Computed properties of Cd2Hg2STe3 (P3m1)

The starting structure is that of CdTe (P6_3mc), with 1/4 of the Te replaced by S and 1/2 of the Cd replaced by Hg in one ordered arrangement.

How was it computed?
Our DFT code relaxed the cell in r2SCAN, with our DFT code's soft PAW datasets, plane waves to 500 eV, Gaussian smearing of 0.02 eV. A copy was also relaxed with the hybrid HSE06 (our DFT code) and PBEsol (our DFT code).

Computing times, on virtual CPUs of a shared AMD EPYC server
Method | k-points | One run
r2SCAN (our DFT code) | 7×7×2 | 64 s on 1 CPU
r2SCAN (VASP) | 7×7×2 | not given
PBEsol (our DFT code) | 7×7×2 | 43 s on 1 CPU
r2SCAN+SOC (our DFT code) | 7×7×2 | 54 s on 2 CPUs
revM11 (VASP) | 4×4×1 | not given
HSE06 (our DFT code) | 4×4×1 | 68 s on 1 CPU
One run is the wall time to compute the 8-atom cell from scratch, at fixed geometry with those k-points, plus any analysis of its bands, orbitals and charges, which differs between methods. Semilocal runs correct the energies, forces and stresses of HSE06 (our DFT code) for a coarse k-mesh, and a single run's time leaves them out.

Spin-orbit coupling is left out of the properties listed below, though the crystal holds Hg and Te. The formation energy's elemental references include the S8 molecule. The HSE06 k-mesh is coarse, which can put its gap about 0.1 eV off.

What does the calculation predict?
Band gap (eV): r2SCAN gives 0.00, HSE06 gives 0.24, PBEsol gives 0.00
Formation energy (eV/atom): r2SCAN gives −0.370, HSE06 gives −0.408, PBEsol gives −0.257
Volume per atom (Å³): r2SCAN gives 32.93, HSE06 gives 32.89, PBEsol gives 31.94
Bulk modulus (GPa): PBEsol gives 44
Shear modulus (GPa): PBEsol gives 13
Debye temperature from elasticity (K): PBEsol gives 146

It has no band gap in r2SCAN. revM11 typically makes a semiconductor's gap 4.3 eV too wide. The hybrid revM11 in the program VASP disagrees on the band gap, giving 3.96 eV.

What is known of its stability?
At 0 K, r2SCAN finds no imaginary vibration at the zone centre, though the machine-learned potential PET-MAD-S 1.6 finds a vibration that is very soft or unstable.

Where are the atoms?
The crystal is trigonal, P3m1 (No. 156), with a = 4.531 Å, c = 14.815 Å. Its sites are S 1b (1/3, 2/3, 0.9388); Cd 1a (0, 0, 0.5064), 1b (1/3, 2/3, 0.7673); Te 1a (0, 0, 0.1752), 1b (1/3, 2/3, 0.4366), 1a (0, 0, 0.6971); Hg 1a (0, 0, 0.9829), 1b (1/3, 2/3, 0.2457).